Relaxed structures: Nb3W2Mo2

Biaxial strain was applied to Nb3W2Mo2 in the (001) plane. Positive strain is tensile. Indices refer to the conventional cell of the ordered crystal (Fmm2). The atoms and the rest of the lattice relaxed, so that the only stress is the imposed one.

Nb3W2Mo2 (Fmm2), relaxed in PBEsol (Quantum ESPRESSO):
{"group": "Fmm2", "cell": {"a": 3.18, "b": 4.511, "c": 31.749}, "sites": [["Mo", "4a", 0, 0, 0.4291], ["Mo", "4a", 0, 0, 0.8611], ["Nb", "4a", 0, 0, 0.1392], ["Nb", "4a", 0, 0, 0.2903], ["Nb", "4a", 0, 0, 0.7147], ["W", "4a", 0, 0, 0.5674], ["W", "4a", 0, 0, 0.9982]]}

Nb3W2Mo2 (Fmm2), +0.75% biaxial strain in the (001) plane, relaxed in r2SCAN (VASP):
{"group": "Fmm2", "cell": {"a": 3.227, "b": 4.574, "c": 31.811}, "sites": [["Mo", "4a", 0, 0, 0.1387], ["Mo", "4a", 0, 0, 0.5707], ["Nb", "4a", 0, 0, 0.2854], ["Nb", "4a", 0, 0, 0.7096], ["Nb", "4a", 0, 0, 0.8611], ["W", "4a", 0, 0, 0.0016], ["W", "4a", 0, 0, 0.4329]]}

Nb3W2Mo2 (Fmm2), +0.75% biaxial strain in the (001) plane, relaxed in PBEsol (Quantum ESPRESSO):
{"group": "Fmm2", "cell": {"a": 3.204, "b": 4.544, "c": 31.489}, "sites": [["Mo", "4a", 0, 0, 0.139], ["Mo", "4a", 0, 0, 0.571], ["Nb", "4a", 0, 0, 0.2852], ["Nb", "4a", 0, 0, 0.7098], ["Nb", "4a", 0, 0, 0.8607], ["W", "4a", 0, 0, 0.0017], ["W", "4a", 0, 0, 0.4325]]}

Nb3W2Mo2 (Fmm2), +1.5% biaxial strain in the (001) plane, relaxed in r2SCAN (VASP):
{"group": "Fmm2", "cell": {"a": 3.251, "b": 4.608, "c": 31.537}, "sites": [["Mo", "4a", 0, 0, 0.4292], ["Mo", "4a", 0, 0, 0.8611], ["Nb", "4a", 0, 0, 0.1391], ["Nb", "4a", 0, 0, 0.2903], ["Nb", "4a", 0, 0, 0.7146], ["W", "4a", 0, 0, 0.5673], ["W", "4a", 0, 0, 0.9984]]}

Nb3W2Mo2 (Fmm2), +1.5% biaxial strain in the (001) plane, relaxed in PBEsol (Quantum ESPRESSO):
{"group": "Fmm2", "cell": {"a": 3.227, "b": 4.578, "c": 31.241}, "sites": [["Mo", "4a", 0, 0, 0.1391], ["Mo", "4a", 0, 0, 0.571], ["Nb", "4a", 0, 0, 0.2852], ["Nb", "4a", 0, 0, 0.7099], ["Nb", "4a", 0, 0, 0.8606], ["W", "4a", 0, 0, 0.0017], ["W", "4a", 0, 0, 0.4324]]}

Nb3W2Mo2 (Fmm2), +2.25% biaxial strain in the (001) plane, relaxed in r2SCAN (VASP):
{"group": "Fmm2", "cell": {"a": 3.275, "b": 4.642, "c": 31.286}, "sites": [["Mo", "4a", 0, 0, 0.4292], ["Mo", "4a", 0, 0, 0.861], ["Nb", "4a", 0, 0, 0.1392], ["Nb", "4a", 0, 0, 0.2901], ["Nb", "4a", 0, 0, 0.7146], ["W", "4a", 0, 0, 0.5674], ["W", "4a", 0, 0, 0.9985]]}

Nb3W2Mo2 (Fmm2), +2.25% biaxial strain in the (001) plane, relaxed in PBEsol (Quantum ESPRESSO):
{"group": "Fmm2", "cell": {"a": 3.251, "b": 4.612, "c": 31.002}, "sites": [["Mo", "4a", 0, 0, 0.4289], ["Mo", "4a", 0, 0, 0.8608], ["Nb", "4a", 0, 0, 0.1395], ["Nb", "4a", 0, 0, 0.29], ["Nb", "4a", 0, 0, 0.7147], ["W", "4a", 0, 0, 0.5676], ["W", "4a", 0, 0, 0.9984]]}

Nb3W2Mo2 (Fmm2), +2.25% biaxial strain in the (001) plane, other dimensions held, relaxed in r2SCAN (VASP):
{"group": "Fmm2", "cell": {"a": 3.275, "b": 4.642, "c": 32.102}, "sites": [["Mo", "4a", 0, 0, 0.4296], ["Mo", "4a", 0, 0, 0.8618], ["Nb", "4a", 0, 0, 0.1381], ["Nb", "4a", 0, 0, 0.291], ["Nb", "4a", 0, 0, 0.7146], ["W", "4a", 0, 0, 0.5666], ["W", "4a", 0, 0, 0.9983]]}

Nb3W2Mo2 (Fmm2), +2.25% biaxial strain in the (001) plane, other dimensions held, relaxed in PBEsol (Quantum ESPRESSO):
{"group": "Fmm2", "cell": {"a": 3.251, "b": 4.612, "c": 31.747}, "sites": [["Mo", "4a", 0, 0, 0.4293], ["Mo", "4a", 0, 0, 0.8614], ["Nb", "4a", 0, 0, 0.1387], ["Nb", "4a", 0, 0, 0.2907], ["Nb", "4a", 0, 0, 0.7147], ["W", "4a", 0, 0, 0.567], ["W", "4a", 0, 0, 0.9983]]}
